Relaxed structures: C

In pure C, one C atom in 32 was replaced by B, Al or Ga. All runs used one cell of 32 atoms, in which the atoms and the lattice relaxed.

B substituting for C in C (Ia-3), 1 in 32, relaxed in r2SCAN (VASP):
{"group": "R3", "cell": {"a": 6.351, "c": 15.495}, "sites": [["B", "3a", 0, 0, 0.8268], ["C", "3a", 0, 0, 0.0776], ["C", "3a", 0, 0, 0.1718], ["C", "3a", 0, 0, 0.3279], ["C", "3a", 0, 0, 0.4216], ["C", "3a", 0, 0, 0.5782], ["C", "3a", 0, 0, 0.6725], ["C", "3a", 0, 0, 0.9249], ["C", "9b", 0.0402, 0.768, 0.1927], ["C", "9b", 0.0412, 0.7728, 0.9428], ["C", "9b", 0.0429, 0.7716, 0.6931], ["C", "9b", 0.0437, 0.7718, 0.4429], ["C", "9b", 0.0971, 0.3904, 0.4737], ["C", "9b", 0.1034, 0.3971, 0.7241], ["C", "9b", 0.1041, 0.3951, 0.9735], ["C", "9b", 0.1066, 0.3962, 0.2234]]}

Al substituting for C in C (Ia-3), 1 in 32, spin-polarized, relaxed in r2SCAN (VASP):
{"group": "R3", "cell": {"a": 6.475, "c": 15.531}, "sites": [["Al", "3a", 0, 0, 0.8122], ["C", "3a", 0, 0, 0.0769], ["C", "3a", 0, 0, 0.1716], ["C", "3a", 0, 0, 0.3276], ["C", "3a", 0, 0, 0.4206], ["C", "3a", 0, 0, 0.5793], ["C", "3a", 0, 0, 0.6735], ["C", "3a", 0, 0, 0.9343], ["C", "9b", 0.0352, 0.76, 0.1936], ["C", "9b", 0.0434, 0.7766, 0.9426], ["C", "9b", 0.0474, 0.7757, 0.4434], ["C", "9b", 0.0474, 0.7718, 0.6947], ["C", "9b", 0.0688, 0.3614, 0.4737], ["C", "9b", 0.1024, 0.4021, 0.7238], ["C", "9b", 0.105, 0.3952, 0.973], ["C", "9b", 0.1158, 0.3963, 0.2233]]}

Al substituting for C in C (Ia-3), 1 in 32, spin-polarized, relaxed in PBEsol (VASP):
{"group": "R3", "cell": {"a": 6.442, "c": 15.472}, "sites": [["Al", "3a", 0, 0, 0.8132], ["C", "3a", 0, 0, 0.0762], ["C", "3a", 0, 0, 0.1719], ["C", "3a", 0, 0, 0.3272], ["C", "3a", 0, 0, 0.421], ["C", "3a", 0, 0, 0.5788], ["C", "3a", 0, 0, 0.6736], ["C", "3a", 0, 0, 0.935], ["C", "9b", 0.0332, 0.7593, 0.1933], ["C", "9b", 0.0422, 0.7766, 0.9426], ["C", "9b", 0.0465, 0.772, 0.6945], ["C", "9b", 0.0468, 0.7746, 0.4432], ["C", "9b", 0.0663, 0.3597, 0.4736], ["C", "9b", 0.1019, 0.4028, 0.7237], ["C", "9b", 0.1049, 0.396, 0.9731], ["C", "9b", 0.1159, 0.3966, 0.2236]]}

Ga substituting for C in C (Ia-3), 1 in 32, spin-polarized, relaxed in r2SCAN (VASP) (doubtful):
{"group": "R3", "cell": {"a": 6.483, "c": 15.603}, "sites": [["C", "3a", 0, 0, 0.0769], ["C", "3a", 0, 0, 0.1714], ["C", "3a", 0, 0, 0.3271], ["C", "3a", 0, 0, 0.4198], ["C", "3a", 0, 0, 0.5788], ["C", "3a", 0, 0, 0.6727], ["C", "3a", 0, 0, 0.9378], ["C", "9b", 0.0364, 0.7608, 0.1933], ["C", "9b", 0.0427, 0.7751, 0.9436], ["C", "9b", 0.0462, 0.7772, 0.4426], ["C", "9b", 0.0465, 0.7719, 0.6943], ["C", "9b", 0.0697, 0.3603, 0.4728], ["C", "9b", 0.1025, 0.4009, 0.7237], ["C", "9b", 0.1051, 0.3953, 0.9728], ["C", "9b", 0.1153, 0.3966, 0.223], ["Ga", "3a", 0, 0, 0.8172]]}
